Computed properties of BaCaBiTaO6 (Cm)

BaCaBiTaO6 was modelled from Ba2BiTaO6 (C2/m) by replacing 50% of the Ba by Sr in an ordered pattern, then replacing Sr by Ca.

How was it computed?
We optimised the atoms and lattice with plane-wave r2SCAN in our DFT code, keeping the symmetry. We then ran G0W0@HSE06 (VASP) on the result. For comparison we relaxed it with PBEsol (our DFT code).

Computing times, on virtual CPUs of a shared AMD EPYC server
Method | k-points | One run
r2SCAN (our DFT code) | 6×6×6 | 2.1 min on 1 CPU
PBEsol (our DFT code) | 6×6×6 | 76 s on 1 CPU
r2SCAN+rVV10 (our DFT code) | 6×6×6 | 67 s on 1 CPU
HSE06 (our DFT code) | 4×4×4 | 62 s on 2 CPUs
G0W0@HSE06 (VASP) | 2×2×2 | not given
evGW0@PBEsol (VASP) | 2×2×2 | not given
One run is the wall time to compute the 10-atom cell from scratch, at fixed geometry with those k-points, plus any analysis of its bands, orbitals and charges, which differs between methods. Semilocal runs correct the energies, forces and stresses of HSE06 (our DFT code) for a coarse k-mesh, and a single run's time leaves them out.

A machine-learned potential finds that this structure, once disturbed, distorts and gains at least 10 meV per atom. The G0W0@HSE06 gap is rough, as its basis and k-mesh aren't fully converged. Spin-orbit coupling is left out of the properties listed below, though the crystal holds Bi.

Where are the atoms?
The crystal is monoclinic (Cm). Its primitive cell in extended XYZ format, in Å:
10
Lattice="5.096 -2.9798 0.0201 5.096 2.9798 0.0201 -3.4138 0 4.8797" pbc="T T T"
O 2.402 0 0.748
O 4.717 0 3.993
O 4.463 -1.508 1.768
O 2.128 1.295 3.369
O 2.128 -1.295 3.369
O 4.463 1.508 1.768
Ca 0.084 0 3.486
Ba 6.764 0 1.277
Ta 3.384 0 2.423
Bi 6.745 0 4.858

What does the calculation predict?
Property | Method and value
Band gap (eV) | r2SCAN gives 2.98, G0W0@HSE06 gives 3.99, PBEsol gives 2.48
Formation energy (eV/atom) | r2SCAN gives −2.738, PBEsol gives −2.595
Volume per atom (Å³) | r2SCAN gives 14.86, PBEsol gives 14.63
Harmonic-mean electron mass (m_e) | r2SCAN gives 0.733, PBEsol gives 0.701

In r2SCAN the gap is indirect; the valence edge is mainly O p; the conduction edge is mainly Ta d and Bi p. The self-consistent evGW0@PBEsol in the program VASP gives a band gap of 3.78 eV.

What is known of its stability?
At 0 K, r2SCAN finds it unstable, with imaginary vibration at the zone centre (down to 66i cm⁻¹).